Relaxed structures: SrAgIn

In SrAgIn, every In atom was replaced by Zn, Ga or Sn. Each began in the structure of SrAgIn, and the atoms and the lattice relaxed within its symmetry.

SrAgIn (Imm2), relaxed in PBEsol:
{"group": "Imm2", "cell": {"a": 4.925, "b": 7.883, "c": 8.181}, "sites": [["Ag", "4d", 0, 0.1917, 0.6145], ["In", "4d", 0, 0.3115, 0.2865], ["Sr", "2a", 0, 0, 0.0021], ["Sr", "2b", 0, 0.5, 0.8956]]}

SrAgZn (Imm2), relaxed in PBEsol:
{"group": "Imm2", "cell": {"a": 4.696, "b": 7.705, "c": 7.833}, "sites": [["Ag", "4d", 0, 0.1941, 0.6138], ["Sr", "2a", 0, 0, 0], ["Sr", "2b", 0, 0.5, 0.9025], ["Zn", "4d", 0, 0.3183, 0.2849]]}

SrAgGa (Imm2), relaxed in PBEsol:
{"group": "Imm2", "cell": {"a": 4.729, "b": 7.604, "c": 7.827}, "sites": [["Ag", "4d", 0, 0.1939, 0.6129], ["Ga", "4d", 0, 0.3255, 0.286], ["Sr", "2a", 0, 0, 0.0065], ["Sr", "2b", 0, 0.5, 0.8955]]}

SrAgSn (Imm2), relaxed in PBEsol:
{"group": "Imm2", "cell": {"a": 4.883, "b": 7.642, "c": 8.401}, "sites": [["Ag", "4d", 0, 0.213, 0.6154], ["Sn", "4d", 0, 0.2991, 0.2843], ["Sr", "2a", 0, 0, 0.9847], ["Sr", "2b", 0, 0.5, 0.9157]]}
